Relaxed structures: LaScNiS3

In LaScNiS3, one S atom in 12 (4-fold site) was replaced by P, Cl or Se. All runs used one cell of 24 atoms, in which the atoms and the lattice relaxed.

LaScNiS3 (P21/m), relaxed in PBEsol:
{"group": "P2_1/m", "cell": {"a": 7.688, "b": 3.732, "c": 8.212, "beta": 104.58}, "sites": [["La", "2e", 0.19, 0.75, 0.2454], ["Ni", "2e", 0.0935, 0.75, 0.5934], ["S", "2e", 0.1042, 0.75, 0.8672], ["S", "2e", 0.2186, 0.25, 0.5207], ["S", "2e", 0.4406, 0.25, 0.162], ["Sc", "2e", 0.3233, 0.25, 0.8335]]}

LaScNiS3 (P21/m), relaxed in r2SCAN+rVV10:
{"group": "P2_1/m", "cell": {"a": 7.759, "b": 3.765, "c": 8.283, "beta": 104.62}, "sites": [["La", "2e", 0.1916, 0.75, 0.2471], ["Ni", "2e", 0.0939, 0.75, 0.5907], ["S", "2e", 0.1041, 0.75, 0.865], ["S", "2e", 0.22, 0.25, 0.5215], ["S", "2e", 0.4407, 0.25, 0.1607], ["Sc", "2e", 0.3228, 0.25, 0.8321]]}

LaScNiS3 (P21/m), relaxed in HSE06:
{"group": "P2_1/m", "cell": {"a": 7.744, "b": 3.759, "c": 8.312, "beta": 104.09}, "sites": [["La", "2e", 0.1872, 0.75, 0.2485], ["Ni", "2e", 0.0951, 0.75, 0.5887], ["S", "2e", 0.1049, 0.75, 0.8647], ["S", "2e", 0.2236, 0.25, 0.522], ["S", "2e", 0.4374, 0.25, 0.1574], ["Sc", "2e", 0.3234, 0.25, 0.8295]]}

P substituting for S (4-fold site) in LaScNiS3 (P21/m), 1 in 12, spin-polarized, relaxed in r2SCAN:
24
Lattice="0 -7.5695 0 7.7846 0 -0.019 -2.0905 3.7847 8.0909" pbc="T T T"
S 6.702 -6.633 1.083
S 6.702 -2.829 1.083
S 3.086 -6.628 1.272
S 3.086 -2.834 1.272
Sc 4.922 -4.731 1.359
Sc 4.921 -0.946 1.351
La 0.979 -4.731 2.024
La 0.985 -0.946 1.991
Ni 6.186 -2.849 3.31
Ni 6.186 0.956 3.31
S 5.108 -0.946 3.845
P 5.111 -4.731 3.882
S 0.632 -2.833 4.228
S 0.632 0.941 4.228
Ni -0.519 -4.731 4.728
Ni -0.5 -0.946 4.75
La 4.698 -2.85 6.059
La 4.698 0.957 6.059
Sc 0.767 -2.833 6.729
Sc 0.767 0.941 6.729
S 2.586 -0.946 6.789
S 2.582 2.839 6.812
S -0.995 -0.946 6.984
S -0.991 2.839 6.986

P substituting for S (4-fold site) in LaScNiS3 (P21/m), 1 in 12, spin-polarized, relaxed in PBEsol:
24
Lattice="0 -7.4875 0 7.6656 0 -0.029 -2.0692 3.7437 7.9871" pbc="T T T"
S 6.607 -6.558 1.033
S 6.607 -2.801 1.033
S 3.039 -6.555 1.268
Sc 4.845 -4.68 1.303
S 3.039 -2.804 1.268
Sc 4.847 -0.936 1.308
La 0.962 -4.68 1.984
La 0.967 -0.936 1.954
Ni 6.104 -2.814 3.224
Ni 6.104 0.942 3.224
P 5.034 -4.68 3.829
S 5.014 -0.936 3.793
S 0.603 -2.802 4.162
S 0.603 0.93 4.162
Ni -0.506 -4.68 4.72
Ni -0.511 -0.936 4.726
La 4.622 -2.812 5.989
La 4.622 0.94 5.989
Sc 0.742 -2.805 6.656
S 2.536 -0.936 6.677
Sc 0.742 0.933 6.656
S 2.537 2.808 6.696
S -1 -0.936 6.923
S -1.003 2.808 6.919

P substituting for S (4-fold site) in LaScNiS3 (P21/m), 1 in 12, spin-polarized, relaxed in r2SCAN+rVV10:
24
Lattice="0 -7.5519 0 7.7308 0 -0.0326 -2.0903 3.7759 8.0656" pbc="T T T"
S 6.664 -6.617 1.061
S 6.664 -2.823 1.061
S 3.069 -6.613 1.266
Sc 4.894 -4.72 1.334
S 3.069 -2.827 1.266
Sc 4.892 -0.944 1.328
La 0.983 -4.72 2.022
La 0.986 -0.944 1.99
Ni 6.14 -2.841 3.285
Ni 6.14 0.953 3.285
S 5.053 -0.944 3.817
P 5.056 -4.72 3.852
S 0.629 -2.827 4.216
S 0.629 0.939 4.216
Ni -0.522 -4.72 4.717
Ni -0.506 -0.944 4.738
La 4.644 -2.842 6.024
La 4.644 0.954 6.024
Sc 0.743 -2.827 6.713
Sc 0.743 0.939 6.713
S 2.55 -0.944 6.755
S 2.547 2.832 6.778
S -1.011 -0.944 6.968
S -1.009 2.832 6.969

P substituting for S (4-fold site) in LaScNiS3 (P21/m), 1 in 12, spin-polarized, relaxed in HSE06:
24
Lattice="0 -7.5601 0 7.7564 0 -0.0095 -2.0731 3.78 8.081" pbc="T T T"
S 6.671 -6.622 1.081
S 6.671 -2.828 1.081
S 3.059 -6.619 1.262
S 3.059 -2.831 1.262
Sc 4.895 -4.725 1.391
Sc 4.908 -0.945 1.375
La 0.94 -4.725 2.047
La 0.967 -0.945 1.977
Ni 6.151 -2.823 3.293
Ni 6.151 0.933 3.293
P 5.077 -4.725 3.895
S 5.05 -0.945 3.856
S 0.741 -2.846 4.226
S 0.741 0.955 4.226
Ni -0.473 -0.945 4.675
Ni -0.511 -4.725 4.783
La 4.682 -2.855 6.026
La 4.682 0.965 6.026
Sc 0.775 -2.855 6.73
Sc 0.775 0.965 6.73
S 2.575 -0.945 6.808
S 2.588 2.835 6.838
S -0.986 -0.945 6.982
S -0.99 2.835 6.996

Cl substituting for S (4-fold site) in LaScNiS3 (P21/m), 1 in 12, relaxed in r2SCAN:
24
Lattice="0 -7.6257 0 7.794 0 0.0441 -2.0278 3.8129 8.0708" pbc="T T T"
S 6.685 -6.634 1.142
S 6.685 -2.899 1.142
S 3.107 -6.66 1.264
Sc 4.901 -4.766 1.328
S 3.107 -2.872 1.264
Sc 4.926 -0.953 1.358
La 0.986 -4.766 2.033
La 1.022 -0.953 1.993
Ni 6.413 -2.373 3.259
Ni 6.413 0.466 3.259
Cl 4.358 -4.766 3.904
S 4.856 -0.953 3.886
S 0.609 -2.873 4.185
S 0.609 0.966 4.185
Ni -0.2 -4.766 4.9
Ni -0.277 -0.953 4.933
La 4.845 -2.842 6.136
La 4.845 0.935 6.136
Sc 0.863 -2.855 6.724
Sc 0.863 0.948 6.724
S 2.715 -0.953 6.823
S 2.708 2.86 6.818
S -0.914 -0.953 7.015
S -0.933 2.86 6.967

Cl substituting for S (4-fold site) in LaScNiS3 (P21/m), 1 in 12, relaxed in PBEsol:
24
Lattice="0 -7.5066 0 7.6841 0 0.0048 -2.0393 3.7533 7.9551" pbc="T T T"
S 6.618 -6.54 1.059
S 6.618 -2.843 1.059
S 3.074 -6.567 1.258
Sc 4.862 -4.692 1.333
S 3.074 -2.816 1.258
Sc 4.877 -0.938 1.311
La 0.999 -0.938 1.939
La 0.986 -4.692 1.976
Ni 6.285 -2.53 3.185
Ni 6.285 0.653 3.185
Cl 4.21 -4.692 3.839
S 4.9 -0.938 3.82
S 0.603 -2.828 4.12
S 0.603 0.952 4.12
Ni -0.334 -4.692 4.757
Ni -0.379 -0.938 4.815
La 4.731 -2.802 6.024
La 4.731 0.926 6.024
Sc 0.812 -2.812 6.63
Sc 0.812 0.935 6.63
S 2.635 -0.938 6.706
S 2.623 2.815 6.688
S -0.934 -0.938 6.922
S -0.955 2.815 6.863

Cl substituting for S (4-fold site) in LaScNiS3 (P21/m), 1 in 12, relaxed in r2SCAN+rVV10:
24
Lattice="0 -7.5916 0 7.7353 0 0.0127 -2.0449 3.7958 8.0459" pbc="T T T"
S 6.658 -6.609 1.106
S 6.658 -2.88 1.106
S 3.094 -6.635 1.248
S 3.094 -2.854 1.248
Sc 4.888 -4.745 1.335
Sc 4.902 -0.949 1.326
La 1.004 -4.745 2.028
La 1.028 -0.949 1.989
Ni 6.343 -2.418 3.232
Ni 6.343 0.52 3.232
S 4.821 -0.949 3.842
Cl 4.212 -4.745 3.864
S 0.608 -2.859 4.174
S 0.608 0.961 4.174
Ni -0.264 -4.745 4.845
Ni -0.311 -0.949 4.904
La 4.768 -2.832 6.078
La 4.768 0.934 6.078
Sc 0.825 -2.842 6.698
Sc 0.825 0.944 6.698
S 2.665 -0.949 6.796
S 2.652 2.847 6.777
S -0.961 2.847 6.932
S -0.941 -0.949 6.992

Cl substituting for S (4-fold site) in LaScNiS3 (P21/m), 1 in 12, relaxed in HSE06:
24
Lattice="0 -7.6123 0 7.7351 0 0.0517 -2.0046 3.8061 8.062" pbc="T T T"
S 6.639 -6.619 1.131
S 6.639 -2.896 1.131
S 3.077 -6.646 1.253
Sc 4.861 -4.758 1.326
S 3.077 -2.87 1.253
Sc 4.893 -0.952 1.381
La 0.96 -4.758 2.044
La 0.998 -0.952 2.014
Ni 6.356 -2.398 3.257
Ni 6.356 0.495 3.257
Cl 4.37 -4.758 3.901
S 4.819 -0.952 3.891
S 0.623 -2.867 4.177
S 0.623 0.964 4.177
Ni -0.192 -4.758 4.912
Ni -0.273 -0.952 4.946
La 4.829 -2.831 6.122
La 4.829 0.928 6.122
Sc 0.855 -2.848 6.703
Sc 0.855 0.945 6.703
S 2.706 -0.952 6.828
S 2.701 2.855 6.825
S -0.907 -0.952 7.027
S -0.924 2.855 6.983

Se substituting for S (4-fold site) in LaScNiS3 (P21/m), 1 in 12, relaxed in r2SCAN:
24
Lattice="0 -7.5788 0 7.7817 0 0.001 -2.069 3.7894 8.1091" pbc="T T T"
S 6.694 -6.626 1.114
S 6.694 -2.847 1.114
S 3.091 -6.638 1.264
Sc 4.913 -4.737 1.283
S 3.091 -2.836 1.264
Sc 4.921 -0.947 1.39
La 0.988 -4.737 2.025
La 0.974 -0.947 2.01
Ni 6.233 -2.798 3.314
Ni 6.233 0.904 3.314
Se 4.918 -4.737 3.868
S 5.071 -0.947 3.898
S 0.612 -2.844 4.224
S 0.612 0.949 4.224
Ni -0.47 -4.737 4.795
Ni -0.478 -0.947 4.802
La 4.759 -2.822 6.162
La 4.759 0.927 6.162
Sc 0.8 -2.857 6.728
Sc 0.8 0.962 6.728
S 2.617 -0.947 6.786
S 2.636 2.842 6.844
S -0.949 -0.947 7.01
S -0.967 2.842 6.997

Se substituting for S (4-fold site) in LaScNiS3 (P21/m), 1 in 12, relaxed in PBEsol:
24
Lattice="0 -7.4951 0 7.6595 0 -0.0096 -2.0475 3.7476 8.0086" pbc="T T T"
S 6.604 -6.554 1.067
S 6.604 -2.815 1.067
Sc 4.843 -4.684 1.24
S 3.046 -6.564 1.261
S 3.046 -2.804 1.261
Sc 4.85 -0.937 1.345
La 0.974 -4.684 1.988
La 0.962 -0.937 1.973
Ni 6.131 -2.774 3.237
Ni 6.131 0.9 3.237
Se 4.82 -4.684 3.813
S 4.985 -0.937 3.845
S 0.593 -2.814 4.167
S 0.593 0.94 4.167
Ni -0.487 -4.684 4.756
Ni -0.494 -0.937 4.763
La 4.678 -2.79 6.09
La 4.678 0.916 6.09
Sc 0.777 -2.825 6.661
S 2.565 -0.937 6.676
Sc 0.777 0.951 6.661
S 2.587 2.811 6.738
S -0.95 -0.937 6.95
S -0.97 2.811 6.935

Se substituting for S (4-fold site) in LaScNiS3 (P21/m), 1 in 12, relaxed in r2SCAN+rVV10:
24
Lattice="0 -7.5578 0 7.7307 0 -0.0115 -2.0684 3.7789 8.0806" pbc="T T T"
S 6.658 -6.608 1.094
S 6.658 -2.84 1.094
S 3.074 -6.62 1.258
Sc 4.887 -4.724 1.262
S 3.074 -2.828 1.258
Sc 4.893 -0.945 1.368
La 0.991 -4.724 2.021
La 0.976 -0.945 2.006
Ni 6.186 -2.794 3.29
Ni 6.186 0.904 3.29
Se 4.863 -4.724 3.839
S 5.02 -0.945 3.87
S 0.611 -2.836 4.212
S 0.611 0.947 4.212
Ni -0.478 -4.724 4.778
Ni -0.485 -0.945 4.786
La 4.709 -2.814 6.125
La 4.709 0.925 6.125
Sc 0.779 -2.849 6.708
S 2.584 -0.945 6.749
Sc 0.779 0.959 6.708
S 2.604 2.834 6.808
S -0.962 -0.945 6.992
S -0.981 2.834 6.978

Se substituting for S (4-fold site) in LaScNiS3 (P21/m), 1 in 12, relaxed in HSE06:
24
Lattice="0 -7.5464 0 7.7183 0 0.0184 -2.0339 3.7732 8.1182" pbc="T T T"
S 6.645 -6.599 1.125
S 6.645 -2.834 1.125
S 3.056 -6.608 1.253
Sc 4.874 -4.717 1.304
S 3.056 -2.825 1.253
Sc 4.88 -0.943 1.415
La 0.958 -4.717 2.049
La 0.946 -0.943 2.036
Ni 6.174 -2.784 3.348
Ni 6.174 0.898 3.348
Se 4.855 -4.717 3.876
S 4.998 -0.943 3.907
S 0.649 -2.832 4.24
S 0.649 0.946 4.24
Ni -0.446 -4.717 4.795
Ni -0.444 -0.943 4.801
La 4.76 -2.811 6.16
La 4.76 0.924 6.16
Sc 0.813 -2.845 6.729
Sc 0.813 0.958 6.729
S 2.626 -0.943 6.823
S 2.644 2.83 6.881
S -0.926 -0.943 7.027
S -0.946 2.83 7.015
